Orthorhombic BaMnF5 from first principles

The starting structure is Materials Project mp-540958.

Method
VASP relaxed the atoms and the lattice in PBE+U, with PBE PAW potentials (F, Mn_pv, Ba_sv_GW), a 520 eV cutoff, Gaussian smearing of 0.05 eV, U = 3.9 eV on Mn d and 4×4×2 k-points along the computed cell's own vectors. r2SCAN was run once at that geometry, with no U, from the same starting spins. The spins are collinear and spin–orbit coupling is left out, so no moment has an orbital part. An atom's moment is the part within a sphere round it, so the atoms' moments needn't add up to the cell's. In a test, such moments on V to Ni lay typically 0.2 to 0.4 μB from measured ordered moments. In a test, a search of spin orders like the one below ended with antiparallel spins for three in four known antiferromagnets, and with parallel ones for seven in eight ferromagnets.

Computing times, on virtual CPUs of a shared Intel Xeon server
Method | k-points | Work | Runs | Total CPU time
PBE+U (VASP) | 4×4×2 | 1 cell of 28 atoms, relaxed | 4 | 5.7 h
r2SCAN (VASP) | 4×4×2 | 1 cell of 28 atoms, fixed geometry | 1 | 3.9 h
A total includes any relaxation, mostly from another method's geometry, and further runs for band edges, spin states, other properties or references, whose cells and meshes can differ.

The PBE+U formation energy is against the pure elements, each relaxed by the same method but with no U on Mn. It includes the fitted corrections of Wang et al. (2021) that the Materials Project uses: −0.462 eV for each F and −1.668 eV for each Mn. In a test on known compounds, such values lay typically 0.05 eV per atom from measured enthalpies, and over 0.18 in one case of ten. It doesn't show whether the crystal is stable against other compounds.

Results
Property | Method and value
Net spin moment of the 28-atom cell | PBE+U gives 16.00 μB, r2SCAN gives 16.00 μB
Formation energy | PBE+U gives −3.446 eV/atom
Volume | PBE+U gives 15.87 Å³ per atom

In PBE+U the state given has parallel spins, and a gap at the computed k-points. Its spins started with sizes of 5 μB on Mn. The crystal was first relaxed from a start with parallel spins, and two other patterns of signs were then tried at that geometry. The first state is the one given. The nearest other had antiparallel spins that cancel, and lay within 1 meV per atom of Mn of it, above or below. So small a difference leaves the true order open. The relaxation kept the symmetry of the atoms and their starting spins. Any distortions of under 0.02 Å were then averaged out.

Structure
The crystal is orthorhombic (P212121). Its 28-atom cell in POSCAR format:
BaMnF5
1.0
5.3957 0 0
0 5.7887 0
0 0 14.2288
F Mn Ba
20 4 4
Direct
0.9609 0.6304 0.4695
0.4609 0.8696 0.5305
0.0391 0.1304 0.0305
0.5391 0.3696 0.9695
0.6057 0.5623 0.3209
0.1057 0.9377 0.6791
0.3943 0.0623 0.1791
0.8943 0.4377 0.8209
0.1984 0.3993 0.6442
0.6984 0.1007 0.3558
0.8016 0.8993 0.8558
0.3016 0.6007 0.1442
0.5655 0.1176 0.6852
0.0655 0.3824 0.3148
0.4345 0.6176 0.8148
0.9345 0.8824 0.1852
0.5947 0.3521 0.5147
0.0947 0.1479 0.4853
0.4053 0.8521 0.9853
0.9053 0.6479 0.0147
0.3229 0.1307 0.5879
0.8229 0.3693 0.4121
0.6771 0.6307 0.9121
0.1771 0.8693 0.0879
0.761 0.6424 0.6589
0.261 0.8576 0.3411
0.239 0.1424 0.8411
0.739 0.3576 0.1589

Spin moments in μB, in the same order of atoms:
PBE+U: 0.00 0.00 0.00 0.00 0.05 0.05 0.05 0.05 0.00 0.00 0.00 0.00 0.00 0.00 0.00 0.00 0.02 0.02 0.02 0.02 3.84 3.84 3.84 3.84 0.00 0.00 0.00 0.00
r2SCAN: 0.01 0.01 0.01 0.01 0.07 0.07 0.07 0.07 0.01 0.01 0.01 0.01 0.01 0.01 0.01 0.01 0.04 0.04 0.04 0.04 3.75 3.75 3.75 3.75 0.00 0.00 0.00 0.00

Experiment
The measured lattice constant a is 4.881 Å (Bukovec and Hoppe, 1984), while PBE+U gives 5.396 Å. The measured lattice constant b is 5.811 Å (Bukovec and Hoppe, 1984), while PBE+U gives 5.789 Å. The measured lattice constant c is 14.115 Å (Bukovec and Hoppe, 1984), while PBE+U gives 14.229 Å.